Crystal record: Ta2W3N5 (Cm)

The starting structure is that of WN (P-6m2), with 2/5 of the W replaced by Ta in one ordered arrangement.

VASP relaxed the cell in r2SCAN, with PBE PAW potentials (N, Ta_pv, W_sv), a 520 eV cutoff, Gaussian smearing of 0.1 eV. A copy was also relaxed with PBEsol (VASP) and the machine-learned potential MACE-MPA-0.

Computing times, on virtual CPUs of a shared Intel Xeon server
Method | k-points | One run
r2SCAN (VASP) | 11×6×11 | not given
r2SCAN (GPAW) | 11×6×11 | 43 min on 8 CPUs
PBEsol (VASP) | 11×6×11 | not given
revTPSS (VASP) | 11×6×11 | not given
MACE-MPA-0 | n/a | under 1 s on 1 CPU
One run is the wall time to compute the 10-atom cell from scratch, at fixed geometry with those k-points, plus any analysis of its bands, orbitals and charges, which differs between methods.

The density of states is a broadened average over interpolated bands, and can be 20% or more from the value at the Fermi level itself.

Property | Method and value
Formation energy (eV/atom) | r2SCAN gives −0.631, PBEsol gives −0.716, MACE-MPA-0 gives −0.573
Volume per atom (Å³) | r2SCAN gives 10.47, PBEsol gives 10.31, MACE-MPA-0 gives 10.29
Bulk modulus (GPa) | MACE-MPA-0 gives 381
Density of states at E_F (states/eV per atom) | r2SCAN gives 0.42, PBEsol gives 0.42

It has no band gap in r2SCAN, and the states at the Fermi level are mainly W d and Ta d.

At 0 K, MACE-MPA-0 finds no imaginary vibration in a supercell of 20 atoms.

The crystal is monoclinic (Cm). Its primitive cell in POSCAR format:
Ta2W3N5
1.0
0 0 2.8948
-5.7872 0.002 0
0.7065 -6.2507 -1.4474
N Ta W
5 2 3
Direct
0.467 0.8656 0.9339
0.8666 0.4645 0.7332
0.2662 0.0678 0.5324
0.6663 0.6683 0.3325
0.0673 0.2672 0.1347
0.1009 0.9041 0.2019
0.4993 0.4971 0.9986
0.8986 0.0953 0.7973
0.2997 0.6991 0.5993
0.7014 0.3044 0.4028